Relaxed structures: Pb5Zr3Ti2O15

In Pb5Zr3Ti2O15, one Pb atom in 5 (site 3 of 5) was replaced by Al, Ga or Bi. All runs used one cell of 25 atoms, in which the atoms and the lattice relaxed.

Pb5Zr3Ti2O15 (Cm), relaxed in PBEsol:
{"group": "Cm", "cell": {"a": 17.233, "b": 5.741, "c": 7.148, "beta": 105.75}, "sites": [["O", "2a", 0.0086, 0.5, 0.5018], ["O", "2a", 0.1057, 0, 0.8935], ["O", "2a", 0.198, 0.5, 0.3063], ["O", "2a", 0.2989, 0, 0.7085], ["O", "2a", 0.4086, 0.5, 0.119], ["O", "4b", 0.0541, 0.2469, 0.212], ["O", "4b", 0.1509, 0.2529, 0.6018], ["O", "4b", 0.2467, 0.2366, 0.9895], ["O", "4b", 0.342, 0.2571, 0.4005], ["O", "4b", 0.4456, 0.2387, 0.8046], ["Pb", "2a", 0.0103, 0, 0.4429], ["Pb", "2a", 0.1076, 0.5, 0.8285], ["Pb", "2a", 0.2013, 0, 0.2271], ["Pb", "2a", 0.291, 0.5, 0.6293], ["Pb", "2a", 0.391, 0, 0.0251], ["Ti", "2a", 0.0985, 0.5, 0.3637], ["Ti", "2a", 0.1985, 0, 0.7627], ["Zr", "2a", 0.0016, 0, 0.9735], ["Zr", "2a", 0.2997, 0.5, 0.1717], ["Zr", "2a", 0.402, 0, 0.5727]]}

Al substituting for Pb (site 3 of 5) in Pb5Zr3Ti2O15 (Cm), 1 in 5, spin-polarized, relaxed in PBEsol:
25
Lattice="0 5.7113 0 -1.9508 0 6.8808 8.6113 2.8556 -0.0199" pbc="T T T"
O 4.293 1.494 0.056
O 4.293 4.218 0.056
Zr 8.474 2.856 0.28
O 6.543 2.856 0.692
Pb 6.381 5.711 1.162
O 0.61 1.505 1.309
O 0.61 4.206 1.309
Ti 4.725 2.856 1.643
O 2.901 2.856 1.984
Pb 2.903 5.711 2.495
O 5.164 4.346 2.719
O 5.164 7.076 2.719
Zr 0.817 2.856 2.939
O 7.475 5.711 3.363
O 1.651 1.426 4.108
O 1.651 4.285 4.108
Ti 5.689 5.711 4.281
Al 7.223 2.856 4.457
O 3.908 5.711 4.845
Pb 3.593 2.856 5.227
O 6.231 4.181 5.291
O 6.231 7.241 5.291
Zr 1.844 5.711 5.642
O -0.206 5.711 5.893
Pb 0.042 2.856 6.686

Ga substituting for Pb (site 3 of 5) in Pb5Zr3Ti2O15 (Cm), 1 in 5, spin-polarized, relaxed in PBEsol:
25
Lattice="0 5.7147 0 -1.9549 0 6.8778 8.6172 2.8573 -0.0232" pbc="T T T"
O 4.314 1.497 0.051
O 4.314 4.218 0.051
Zr 8.488 2.857 0.246
O 6.561 2.857 0.708
Pb 6.394 5.715 1.156
O 0.602 1.5 1.315
O 0.602 4.214 1.315
Ti 4.732 2.857 1.637
O 2.904 2.857 1.979
Pb 2.901 5.715 2.495
O 5.176 4.346 2.713
O 5.176 7.084 2.713
Zr 0.82 2.857 2.934
O 7.484 5.715 3.367
O 1.638 1.422 4.104
O 1.638 4.293 4.104
Ga 7.244 2.857 4.339
Ti 5.684 5.715 4.28
O 3.898 5.715 4.815
Pb 3.596 2.857 5.236
O 6.199 4.215 5.327
O 6.199 7.214 5.327
Zr 1.846 5.715 5.641
O -0.189 5.715 5.937
Pb 0.022 2.857 6.686

Bi substituting for Pb (site 3 of 5) in Pb5Zr3Ti2O15 (Cm), 1 in 5, relaxed in PBEsol:
25
Lattice="-0.0139 5.7096 0.0023 -2.0316 0.0079 6.7722 8.8421 2.8331 -0.0491" pbc="T T T"
Zr 8.704 2.823 0.091
O 4.581 4.227 0.116
O 4.58 7.16 0.118
O 6.925 2.892 1.023
Pb 6.451 5.68 0.996
O 0.733 1.428 1.335
O 0.682 4.25 1.351
Ti 4.728 2.831 1.46
O 3.074 2.83 2.14
Pb 2.633 5.708 2.274
Zr 0.814 2.835 2.837
O 5.443 4.268 2.801
O 5.492 7.152 2.803
O 7.777 5.525 3.394
Bi 7.14 2.969 3.482
O 1.685 1.415 4.084
O 1.653 4.26 4.097
Ti 5.635 5.735 4.201
O 3.95 5.705 4.801
Pb 3.54 2.865 4.871
O 6.38 4.285 5.362
O 6.419 7.097 5.355
Zr 1.782 5.703 5.605
O -0.111 5.728 6.088
Pb -0.487 2.849 6.203
